Relaxed structures: Y12AlSn3

In Y12AlSn3, every Al atom was replaced by In or Tl. Each began in the structure of Y12AlSn3, and the atoms and the lattice relaxed within its symmetry.

Y12AlSn3 (P4/mmm), relaxed in r2SCAN-L (VASP):
{"group": "P4/mmm", "cell": {"a": 4.807, "c": 19.248}, "sites": [["Al", "1c", 0.5, 0.5, 0], ["Sn", "1d", 0.5, 0.5, 0.5], ["Sn", "2h", 0.5, 0.5, 0.2484], ["Y", "1a", 0, 0, 0], ["Y", "1b", 0, 0, 0.5], ["Y", "2g", 0, 0, 0.2482], ["Y", "4i", 0, 0.5, 0.1218], ["Y", "4i", 0, 0.5, 0.374]]}

Y12InSn3 (P4/mmm), relaxed in PBEsol (VASP):
{"group": "P4/mmm", "cell": {"a": 4.762, "c": 19.014}, "sites": [["In", "1c", 0.5, 0.5, 0], ["Sn", "1d", 0.5, 0.5, 0.5], ["Sn", "2h", 0.5, 0.5, 0.2501], ["Y", "1a", 0, 0, 0], ["Y", "1b", 0, 0, 0.5], ["Y", "2g", 0, 0, 0.2509], ["Y", "4i", 0, 0.5, 0.1264], ["Y", "4i", 0, 0.5, 0.3755]]}

Y12TlSn3 (P4/mmm), relaxed in PBEsol (VASP):
{"group": "P4/mmm", "cell": {"a": 4.761, "c": 19.016}, "sites": [["Sn", "1d", 0.5, 0.5, 0.5], ["Sn", "2h", 0.5, 0.5, 0.2501], ["Tl", "1c", 0.5, 0.5, 0], ["Y", "1a", 0, 0, 0], ["Y", "1b", 0, 0, 0.5], ["Y", "2g", 0, 0, 0.251], ["Y", "4i", 0, 0.5, 0.1269], ["Y", "4i", 0, 0.5, 0.3756]]}

Y12TlSn3 (P4/mmm), relaxed in r2SCAN-L (VASP):
{"group": "P4/mmm", "cell": {"a": 4.833, "c": 19.319}, "sites": [["Sn", "1d", 0.5, 0.5, 0.5], ["Sn", "2h", 0.5, 0.5, 0.2505], ["Tl", "1c", 0.5, 0.5, 0], ["Y", "1a", 0, 0, 0], ["Y", "1b", 0, 0, 0.5], ["Y", "2g", 0, 0, 0.2513], ["Y", "4i", 0, 0.5, 0.1272], ["Y", "4i", 0, 0.5, 0.3757]]}
